Relaxed structures: HfVMo2N4

Biaxial strain was applied to HfVMo2N4 in the (0001) plane. Positive strain is tensile. The atoms and the rest of the lattice relaxed, so that the only stress is the imposed one.

HfVMo2N4 (P3m1), -1% biaxial strain in the (0001) plane, relaxed in r2SCAN (VASP):
{"group": "P3m1", "cell": {"a": 2.857, "c": 11.276}, "sites": [["Hf", "1a", 0, 0, 0.7439], ["Mo", "1a", 0, 0, 0.0035], ["Mo", "1a", 0, 0, 0.2555], ["N", "1b", "1/3", "2/3", 0.3845], ["N", "1b", "1/3", "2/3", 0.8779], ["N", "1c", "2/3", "1/3", 0.1314], ["N", "1c", "2/3", "1/3", 0.6075], ["V", "1a", 0, 0, 0.4959]]}

HfVMo2N4 (P3m1), -1% biaxial strain in the (0001) plane, relaxed in PBEsol (VASP):
{"group": "P3m1", "cell": {"a": 2.83, "c": 11.253}, "sites": [["Hf", "1a", 0, 0, 0.7442], ["Mo", "1a", 0, 0, 0.0041], ["Mo", "1a", 0, 0, 0.2553], ["N", "1b", "1/3", "2/3", 0.3824], ["N", "1b", "1/3", "2/3", 0.8802], ["N", "1c", "2/3", "1/3", 0.1313], ["N", "1c", "2/3", "1/3", 0.6068], ["V", "1a", 0, 0, 0.4958]]}

HfVMo2N4 (P3m1), -0.5% biaxial strain in the (0001) plane, relaxed in r2SCAN (VASP):
{"group": "P3m1", "cell": {"a": 2.871, "c": 11.245}, "sites": [["Hf", "1a", 0, 0, 0.7439], ["Mo", "1a", 0, 0, 0.0036], ["Mo", "1a", 0, 0, 0.2555], ["N", "1b", "1/3", "2/3", 0.3845], ["N", "1b", "1/3", "2/3", 0.8775], ["N", "1c", "2/3", "1/3", 0.1314], ["N", "1c", "2/3", "1/3", 0.6079], ["V", "1a", 0, 0, 0.4958]]}

HfVMo2N4 (P3m1), -0.5% biaxial strain in the (0001) plane, relaxed in PBEsol (VASP):
{"group": "P3m1", "cell": {"a": 2.844, "c": 11.223}, "sites": [["Hf", "1a", 0, 0, 0.7441], ["Mo", "1a", 0, 0, 0.0041], ["Mo", "1a", 0, 0, 0.2553], ["N", "1b", "1/3", "2/3", 0.3824], ["N", "1b", "1/3", "2/3", 0.88], ["N", "1c", "2/3", "1/3", 0.1313], ["N", "1c", "2/3", "1/3", 0.607], ["V", "1a", 0, 0, 0.4957]]}

HfVMo2N4 (P3m1), +0.5% biaxial strain in the (0001) plane, relaxed in r2SCAN (VASP):
{"group": "P3m1", "cell": {"a": 2.9, "c": 11.18}, "sites": [["Hf", "1a", 0, 0, 0.7439], ["Mo", "1a", 0, 0, 0.0037], ["Mo", "1a", 0, 0, 0.2555], ["N", "1b", "1/3", "2/3", 0.3846], ["N", "1b", "1/3", "2/3", 0.8765], ["N", "1c", "2/3", "1/3", 0.1313], ["N", "1c", "2/3", "1/3", 0.6089], ["V", "1a", 0, 0, 0.4955]]}

HfVMo2N4 (P3m1), +0.5% biaxial strain in the (0001) plane, relaxed in PBEsol (VASP):
{"group": "P3m1", "cell": {"a": 2.873, "c": 11.162}, "sites": [["Hf", "1a", 0, 0, 0.7441], ["Mo", "1a", 0, 0, 0.0042], ["Mo", "1a", 0, 0, 0.2554], ["N", "1b", "1/3", "2/3", 0.3824], ["N", "1b", "1/3", "2/3", 0.8794], ["N", "1c", "2/3", "1/3", 0.1312], ["N", "1c", "2/3", "1/3", 0.6077], ["V", "1a", 0, 0, 0.4956]]}

HfVMo2N4 (P3m1), +1% biaxial strain in the (0001) plane, relaxed in r2SCAN (VASP):
{"group": "P3m1", "cell": {"a": 2.914, "c": 11.148}, "sites": [["Hf", "1a", 0, 0, 0.7439], ["Mo", "1a", 0, 0, 0.0038], ["Mo", "1a", 0, 0, 0.2555], ["N", "1b", "1/3", "2/3", 0.3846], ["N", "1b", "1/3", "2/3", 0.876], ["N", "1c", "2/3", "1/3", 0.1313], ["N", "1c", "2/3", "1/3", 0.6094], ["V", "1a", 0, 0, 0.4954]]}

HfVMo2N4 (P3m1), +1% biaxial strain in the (0001) plane, relaxed in PBEsol (VASP):
{"group": "P3m1", "cell": {"a": 2.887, "c": 11.132}, "sites": [["Hf", "1a", 0, 0, 0.7441], ["Mo", "1a", 0, 0, 0.0043], ["Mo", "1a", 0, 0, 0.2554], ["N", "1b", "1/3", "2/3", 0.3824], ["N", "1b", "1/3", "2/3", 0.879], ["N", "1c", "2/3", "1/3", 0.1312], ["N", "1c", "2/3", "1/3", 0.608], ["V", "1a", 0, 0, 0.4956]]}

HfVMo2N4 (P3m1), +1% biaxial strain in the (0001) plane, other dimensions held, relaxed in r2SCAN (VASP):
{"group": "P3m1", "cell": {"a": 2.914, "c": 11.211}, "sites": [["Hf", "1a", 0, 0, 0.7439], ["Mo", "1a", 0, 0, 0.0038], ["Mo", "1a", 0, 0, 0.2555], ["N", "1b", "1/3", "2/3", 0.3845], ["N", "1b", "1/3", "2/3", 0.8763], ["N", "1c", "2/3", "1/3", 0.1314], ["N", "1c", "2/3", "1/3", 0.6092], ["V", "1a", 0, 0, 0.4954]]}

HfVMo2N4 (P3m1), +1% biaxial strain in the (0001) plane, other dimensions held, relaxed in PBEsol (VASP):
{"group": "P3m1", "cell": {"a": 2.887, "c": 11.193}, "sites": [["Hf", "1a", 0, 0, 0.7442], ["Mo", "1a", 0, 0, 0.0043], ["Mo", "1a", 0, 0, 0.2553], ["N", "1b", "1/3", "2/3", 0.3823], ["N", "1b", "1/3", "2/3", 0.8793], ["N", "1c", "2/3", "1/3", 0.1312], ["N", "1c", "2/3", "1/3", 0.6079], ["V", "1a", 0, 0, 0.4956]]}
